Computed properties of LiPt2S3 (R-3m)

This crystal was derived from KPt2S3 (R-3m) by replacing K by Li.

Method
We optimised the atoms and lattice with plane-wave PBEsol in VASP, keeping the symmetry. We then ran the hybrid HSE06@PBE (GPAW) on the result. For comparison we relaxed it with the machine-learned potential PET-OMAD-S.

Computing times, on virtual CPUs of a shared server
Method | k-points | One run
PBEsol (VASP) | 5×5×5 | not given
HSE06@PBE (GPAW) | 3×3×3 | 2.2 min on 4 CPUs
PET-OMAD-S | n/a | under 1 s on 1 CPU
One run is the wall time to compute the 12-atom cell from scratch, at fixed geometry with those k-points, plus any analysis of its bands, orbitals and charges, which differs between methods.

Spin-orbit coupling is left out of the properties listed below, though the crystal holds Pt. The formation energy's elemental references include the S8 molecule.

Structure
The crystal is trigonal, R-3m (No. 166, hexagonal axes), with a = 7.031 Å, c = 15.633 Å. Its sites are S 18h (0.1635, 0.3270, 0.0919); Li 6c (0, 0, 0.3009); Pt 3b (0, 0, 1/2), 9d (0, 1/2, 1/2).

Stability
At 0 K, PBEsol finds no imaginary vibration at the zone centre.

Properties
Band gap (eV): PBEsol gives 0.78, HSE06@PBE gives 1.58
Formation energy (eV/atom): PBEsol gives −0.616, PET-OMAD-S gives −0.628
Volume per atom (Å³): PBEsol gives 18.59, PET-OMAD-S gives 18.41
Bulk modulus (GPa): PBEsol gives 50, PET-OMAD-S gives 43
Harmonic-mean electron mass (m_e): PBEsol gives 0.352
Harmonic-mean hole mass (m_e): PBEsol gives 0.73
Shear modulus (GPa): PBEsol gives 15, PET-OMAD-S gives 13
Highest TO phonon at Γ (cm⁻¹): PBEsol gives 356, PET-OMAD-S gives 349

In PBEsol the gap is direct; the valence edge is mainly S p and Pt d; the conduction edge is mainly Pt d and S p.